Relaxed structures: Ag4SF2

In Ag4SF2, every S atom was replaced by Se or Te. Each began in the structure of Ag4SF2, and the atoms and the lattice relaxed within its symmetry.

Ag4SF2 (I4/mmm), unstable to distortion according to a learned potential, relaxed in rev-vdW-DF2 (VASP):
{"group": "I4/mmm", "cell": {"a": 4.791, "c": 11.674}, "sites": [["Ag", "4c", 0, 0.5, 0], ["Ag", "4e", 0, 0, 0.2016], ["F", "4e", 0, 0, 0.3784], ["S", "2a", 0, 0, 0]]}

Ag4SF2 (I4/mmm), unstable to distortion according to a learned potential, relaxed in r2SCAN+D3(BJ) (VASP):
{"group": "I4/mmm", "cell": {"a": 4.753, "c": 11.561}, "sites": [["Ag", "4c", 0, 0.5, 0], ["Ag", "4e", 0, 0, 0.2025], ["F", "4e", 0, 0, 0.3802], ["S", "2a", 0, 0, 0]]}

Ag4SF2 (I4/mmm), unstable to distortion according to a learned potential, relaxed in LDA (SIESTA):
{"group": "I4/mmm", "cell": {"a": 4.676, "c": 11.289}, "sites": [["Ag", "4c", 0, 0.5, 0], ["Ag", "4e", 0, 0, 0.2048], ["F", "4e", 0, 0, 0.3846], ["S", "2a", 0, 0, 0]]}

Ag4SeF2 (I4/mmm), unstable to distortion according to a learned potential, relaxed in rev-vdW-DF2 (VASP):
{"group": "I4/mmm", "cell": {"a": 4.978, "c": 11.794}, "sites": [["Ag", "4c", 0, 0.5, 0], ["Ag", "4e", 0, 0, 0.2089], ["F", "4e", 0, 0, 0.3834], ["Se", "2a", 0, 0, 0]]}

Ag4SeF2 (I4/mmm), unstable to distortion according to a learned potential, relaxed in r2SCAN+D3(BJ) (VASP):
{"group": "I4/mmm", "cell": {"a": 4.931, "c": 11.675}, "sites": [["Ag", "4c", 0, 0.5, 0], ["Ag", "4e", 0, 0, 0.2096], ["F", "4e", 0, 0, 0.385], ["Se", "2a", 0, 0, 0]]}

Ag4SeF2 (I4/mmm), unstable to distortion according to a learned potential, relaxed in LDA (SIESTA):
{"group": "I4/mmm", "cell": {"a": 4.871, "c": 11.413}, "sites": [["Ag", "4c", 0, 0.5, 0], ["Ag", "4e", 0, 0, 0.2134], ["F", "4e", 0, 0, 0.3903], ["Se", "2a", 0, 0, 0]]}

Ag4TeF2 (I4/mmm), unstable to distortion according to a learned potential, relaxed in rev-vdW-DF2 (VASP):
{"group": "I4/mmm", "cell": {"a": 5.239, "c": 12.018}, "sites": [["Ag", "4c", 0, 0.5, 0], ["Ag", "4e", 0, 0, 0.2166], ["F", "4e", 0, 0, 0.3872], ["Te", "2a", 0, 0, 0]]}

Ag4TeF2 (I4/mmm), unstable to distortion according to a learned potential, relaxed in r2SCAN+D3(BJ) (VASP):
{"group": "I4/mmm", "cell": {"a": 5.191, "c": 11.895}, "sites": [["Ag", "4c", 0, 0.5, 0], ["Ag", "4e", 0, 0, 0.2173], ["F", "4e", 0, 0, 0.3889], ["Te", "2a", 0, 0, 0]]}

Ag4TeF2 (I4/mmm), unstable to distortion according to a learned potential, relaxed in LDA (SIESTA):
{"group": "I4/mmm", "cell": {"a": 5.124, "c": 11.626}, "sites": [["Ag", "4c", 0, 0.5, 0], ["Ag", "4e", 0, 0, 0.2215], ["F", "4e", 0, 0, 0.3944], ["Te", "2a", 0, 0, 0]]}

Ag4SeF2 (I4/mmm), held on the lattice of Ag4SF2, relaxed in HSE06+D3 (VASP):
{"group": "I4/mmm", "cell": {"a": 4.812, "c": 11.851}, "sites": [["Ag", "4c", 0, 0.5, 0], ["Ag", "4e", 0, 0, 0.2064], ["F", "4e", 0, 0, 0.379], ["Se", "2a", 0, 0, 0]]}

Ag4SeF2 (I4/mmm), held on the lattice of Ag4SF2, relaxed in rev-vdW-DF2 (VASP):
{"group": "I4/mmm", "cell": {"a": 4.791, "c": 11.674}, "sites": [["Ag", "4c", 0, 0.5, 0], ["Ag", "4e", 0, 0, 0.2098], ["F", "4e", 0, 0, 0.3852], ["Se", "2a", 0, 0, 0]]}

Ag4SeF2 (I4/mmm), held on the lattice of Ag4SF2, relaxed in r2SCAN+D3(BJ) (VASP):
{"group": "I4/mmm", "cell": {"a": 4.753, "c": 11.56}, "sites": [["Ag", "4c", 0, 0.5, 0], ["Ag", "4e", 0, 0, 0.2102], ["F", "4e", 0, 0, 0.3864], ["Se", "2a", 0, 0, 0]]}

Ag4SeF2 (I4/mmm), held on the lattice of Ag4SF2, relaxed in LDA (SIESTA):
{"group": "I4/mmm", "cell": {"a": 4.675, "c": 11.289}, "sites": [["Ag", "4c", 0, 0.5, 0], ["Ag", "4e", 0, 0, 0.214], ["F", "4e", 0, 0, 0.3916], ["Se", "2a", 0, 0, 0]]}
